Trigonal Zn6Sb3As from first principles

This crystal was derived from Zn6P3As (R-3m; itself made from Zn3P2 by substitution) by replacing P by Sb.

Structure relaxed by r2SCAN in the program VASP. Relaxed separately: PBEsol (VASP) and the machine-learned potential PET-MAD-S 1.6.

Computing times, on virtual CPUs of a shared Intel Xeon server
Method | k-points | One run
r2SCAN (VASP) | 5×5×5 | 4.5 min on 2 CPUs
PBEsol (VASP) | 5×5×5 | 1.9 min on 1 CPU
r2SCAN+D4 (VASP) | 5×5×5 | 6.6 min on 2 CPUs
PET-MAD-S 1.6 | n/a | under 1 s on 1 CPU
One run is the wall time to compute the 10-atom cell from scratch, at fixed geometry with those k-points, plus any analysis of its bands, orbitals and charges, which differs between methods.

A machine-learned potential finds that this structure, once disturbed, distorts and gains at least 82 meV per atom. The density of states is a broadened average over interpolated bands, and can be 20% or more from the value at the Fermi level itself.

data_Zn6Sb3As
_symmetry_space_group_name_H-M 'R-3m'
_symmetry_Int_Tables_number 166
_cell_length_a 8.529
_cell_length_b 8.529
_cell_length_c 11.17
_cell_angle_alpha 90
_cell_angle_beta 90
_cell_angle_gamma 120
loop_
_atom_site_label
_atom_site_fract_x
_atom_site_fract_y
_atom_site_fract_z
Sb1 0 0.5 0
Zn1 0.1572 0.3144 0.0922
As1 0 0 0

Property | r2SCAN | PBEsol | PET-MAD-S 1.6
Formation energy (eV/atom) | 0.074 | 0.150 | 0.046
Volume per atom (Å³) | 23.46 | 23.11 | 23.45
Bulk modulus (GPa) | n/a | n/a | 56
Density of states at E_F (states/eV per atom) | 0.27 | 0.27 | n/a

It has no band gap in r2SCAN, and the states at the Fermi level are mainly Sb p and Zn s.

At 0 K, PET-MAD-S 1.6 finds it unstable, with imaginary vibration at the zone centre (down to 40i cm⁻¹). In r2SCAN it is unstable against its elements.